Relaxed structures: HfNb5N6

The amount of C in HfNb5N6 was varied, by putting it in place of one N atom (site 2 of 3) in cells of 36 and 12 atoms. In each cell the atoms and the lattice relaxed.

C substituting for N (site 2 of 3) in HfNb5N6 (P-6m2), 5.56% C, relaxed in PBEsol (VASP):
{"group": "P31m", "cell": {"a": 5.17, "c": 16.471}, "sites": [["C", "1a", 0, 0, 0.5865], ["Hf", "3c", 0, 0.6665, 0.5009], ["N", "1a", 0, 0, 0.0831], ["N", "1a", 0, 0, 0.2493], ["N", "1a", 0, 0, 0.4133], ["N", "1a", 0, 0, 0.7513], ["N", "1a", 0, 0, 0.9167], ["N", "2b", "1/3", "2/3", 0.0831], ["N", "2b", "1/3", "2/3", 0.2493], ["N", "2b", "1/3", "2/3", 0.4138], ["N", "2b", "1/3", "2/3", 0.5858], ["N", "2b", "1/3", "2/3", 0.7512], ["N", "2b", "1/3", "2/3", 0.9167], ["Nb", "3c", 0, 0.3331, 0.6663], ["Nb", "3c", 0, 0.3332, 0.3331], ["Nb", "3c", 0, 0.3334, 0.9999], ["Nb", "3c", 0, 0.6665, 0.8334], ["Nb", "3c", 0, 0.6666, 0.1663]]}

C substituting for N (site 2 of 3) in HfNb5N6 (P-6m2), 16.7% C, relaxed in PBEsol (VASP):
12
Lattice="3.0005 0 0 -1.5002 2.5985 0 0 0 16.4221" pbc="T T T"
N 0 0 1.362
Nb 1.5 0.866 2.724
N 0 0 4.089
Nb 0 1.732 5.468
N 0 0 6.773
Hf 1.5 0.866 8.252
C 0 0 9.631
Nb 0 1.732 10.919
N 0 0 12.362
Nb 1.5 0.866 13.686
N 0 0 15.058
Nb 0 1.732 16.42
